Relaxed structures: Ir8Rh

Films of Ir8Rh with (100) faces were cut to different thicknesses. Each has the bulk's composition, and bare surfaces. Indices refer to the conventional cell of the ordered crystal (I4/mmm). On the cubic axes of the simpler crystal in which Rh and Ir aren't told apart, (100) is of the type {110}. The in-plane lattice was held at the bulk's, and all atoms relaxed.

Ir8Rh (I4/mmm), relaxed in r2SCAN:
{"group": "I4/mmm", "cell": {"a": 8.142, "c": 3.841}, "sites": [["Ir", "8h", 0.1676, 0.1676, 0.5], ["Ir", "8i", 0, 0.3339, 0], ["Rh", "2a", 0, 0, 0]]}

The (100) surface of Ir8Rh (I4/mmm), 4.1 Å film, relaxed in r2SCAN:
9
Lattice="8.1422 0 0 0 3.8406 0 0 0 15.7167" pbc="T T F"
Ir 0 0 6.611
Ir 2.701 0 6.622
Ir 5.441 0 6.622
Ir 1.358 1.92 7.858
Rh 4.071 1.92 7.858
Ir 6.784 1.92 7.858
Ir 0 0 9.105
Ir 2.701 0 9.094
Ir 5.441 0 9.094

The (100) surface of Ir8Rh (I4/mmm), 4.1 Å film, relaxed in PBEsol:
9
Lattice="8.1112 0 0 0 3.826 0 0 0 15.7167" pbc="T T F"
Ir 0 0 6.613
Ir 2.695 0 6.622
Ir 5.416 0 6.622
Ir 1.352 1.913 7.858
Rh 4.056 1.913 7.858
Ir 6.759 1.913 7.858
Ir 0 0 9.104
Ir 2.695 0 9.095
Ir 5.416 0 9.095

The (100) surface of Ir8Rh (I4/mmm), 8.1 Å film, relaxed in r2SCAN:
18
Lattice="8.1422 0 0 0 3.8406 0 0 0 19.7722" pbc="T T F"
Ir 0 0 6.625
Ir 2.712 0 6.643
Ir 5.43 0 6.643
Ir 1.361 1.92 7.812
Ir 6.781 1.92 7.812
Rh 4.071 1.92 7.869
Ir 0 0 9.198
Ir 2.708 0 9.224
Ir 5.434 0 9.224
Ir 1.363 1.92 10.549
Ir 6.78 1.92 10.549
Ir 4.071 1.92 10.575
Rh 0 0 11.903
Ir 2.71 0 11.96
Ir 5.432 0 11.96
Ir 1.359 1.92 13.129
Ir 4.071 1.92 13.147
Ir 6.783 1.92 13.129

The (100) surface of Ir8Rh (I4/mmm), 8.1 Å film, relaxed in PBEsol:
18
Lattice="8.1112 0 0 0 3.826 0 0 0 19.7722" pbc="T T F"
Ir 0 0 6.634
Ir 2.705 0 6.652
Ir 5.406 0 6.652
Ir 1.355 1.913 7.821
Ir 6.756 1.913 7.821
Rh 4.056 1.913 7.874
Ir 0 0 9.207
Ir 2.699 0 9.231
Ir 5.412 0 9.231
Ir 1.356 1.913 10.541
Ir 6.755 1.913 10.541
Ir 4.056 1.913 10.566
Rh 0 0 11.898
Ir 2.7 0 11.951
Ir 5.411 0 11.951
Ir 1.35 1.913 13.121
Ir 4.056 1.913 13.138
Ir 6.761 1.913 13.121

The (100) surface of Ir8Rh (I4/mmm), 12.2 Å film, relaxed in r2SCAN:
27
Lattice="8.1422 0 0 0 3.8406 0 0 0 23.8278" pbc="T T F"
Ir 0 0 6.614
Ir 2.713 0 6.623
Ir 5.429 0 6.623
Ir 1.358 1.92 7.784
Rh 4.071 1.92 7.847
Ir 6.784 1.92 7.784
Ir 0 0 9.208
Ir 2.704 0 9.212
Ir 5.439 0 9.212
Ir 1.362 1.92 10.57
Ir 4.071 1.92 10.584
Ir 6.78 1.92 10.57
Rh 0 0 11.914
Ir 2.718 0 11.914
Ir 5.424 0 11.914
Ir 4.071 1.92 13.244
Ir 1.362 1.92 13.258
Ir 6.78 1.92 13.258
Ir 0 0 14.62
Ir 2.704 0 14.616
Ir 5.439 0 14.616
Ir 1.358 1.92 16.043
Rh 4.071 1.92 15.981
Ir 6.784 1.92 16.043
Ir 0 0 17.214
Ir 2.713 0 17.205
Ir 5.429 0 17.205

The (100) surface of Ir8Rh (I4/mmm), 12.2 Å film, relaxed in PBEsol:
27
Lattice="8.1112 0 0 0 3.826 0 0 0 23.8278" pbc="T T F"
Ir 0 0 6.628
Ir 2.706 0 6.639
Ir 5.405 0 6.639
Ir 1.352 1.913 7.802
Ir 6.759 1.913 7.802
Rh 4.056 1.913 7.859
Ir 0 0 9.224
Ir 2.695 0 9.229
Ir 5.416 0 9.229
Ir 1.356 1.913 10.571
Ir 4.056 1.913 10.584
Ir 6.755 1.913 10.571
Rh 0 0 11.914
Ir 2.706 0 11.914
Ir 5.405 0 11.914
Ir 4.056 1.913 13.243
Ir 1.356 1.913 13.257
Ir 6.755 1.913 13.257
Ir 0 0 14.604
Ir 2.695 0 14.599
Ir 5.416 0 14.599
Ir 1.352 1.913 16.026
Rh 4.056 1.913 15.969
Ir 6.759 1.913 16.026
Ir 0 0 17.199
Ir 2.706 0 17.189
Ir 5.405 0 17.189

The (100) surface of Ir8Rh (I4/mmm), 16.2 Å film, relaxed in r2SCAN:
36
Lattice="8.1422 0 0 0 3.8406 0 0 0 27.8834" pbc="T T F"
Ir 0 0 6.612
Ir 2.714 0 6.619
Ir 5.428 0 6.619
Ir 1.359 1.92 7.768
Rh 4.071 1.92 7.832
Ir 6.783 1.92 7.768
Ir 0 0 9.204
Ir 2.706 0 9.214
Ir 5.436 0 9.214
Ir 1.361 1.92 10.549
Ir 6.781 1.92 10.549
Ir 4.071 1.92 10.575
Rh 0 0 11.896
Ir 2.718 0 11.896
Ir 5.424 0 11.896
Ir 1.367 1.92 13.254
Ir 4.071 1.92 13.256
Ir 6.776 1.92 13.254
Ir 0 0 14.628
Ir 2.704 0 14.63
Ir 5.438 0 14.63
Ir 1.353 1.92 15.988
Rh 4.071 1.92 15.988
Ir 6.789 1.92 15.988
Ir 0 0 17.308
Ir 2.71 0 17.335
Ir 5.432 0 17.335
Ir 1.365 1.92 18.67
Ir 4.071 1.92 18.679
Ir 6.777 1.92 18.67
Rh 0 0 20.051
Ir 2.712 0 20.115
Ir 5.43 0 20.115
Ir 1.357 1.92 21.264
Ir 4.071 1.92 21.272
Ir 6.785 1.92 21.264

The (100) surface of Ir8Rh (I4/mmm), 16.2 Å film, relaxed in PBEsol:
36
Lattice="8.1112 0 0 0 3.826 0 0 0 27.8834" pbc="T T F"
Ir 0 0 6.635
Ir 2.707 0 6.645
Ir 5.404 0 6.645
Ir 1.354 1.913 7.794
Ir 6.758 1.913 7.794
Rh 4.056 1.913 7.852
Ir 0 0 9.227
Ir 2.697 0 9.236
Ir 5.414 0 9.236
Ir 1.356 1.913 10.559
Ir 4.056 1.913 10.583
Ir 6.756 1.913 10.559
Rh 0 0 11.904
Ir 2.707 0 11.905
Ir 5.404 0 11.905
Ir 1.36 1.913 13.259
Ir 4.056 1.913 13.262
Ir 6.751 1.913 13.259
Ir 0 0 14.622
Ir 2.696 0 14.624
Ir 5.415 0 14.624
Ir 1.349 1.913 15.979
Rh 4.056 1.913 15.979
Ir 6.762 1.913 15.979
Ir 0 0 17.301
Ir 2.7 0 17.324
Ir 5.411 0 17.324
Ir 1.358 1.913 18.648
Ir 6.753 1.913 18.648
Ir 4.056 1.913 18.656
Rh 0 0 20.032
Ir 2.702 0 20.09
Ir 5.409 0 20.09
Ir 1.349 1.913 21.239
Ir 4.056 1.913 21.249
Ir 6.763 1.913 21.239
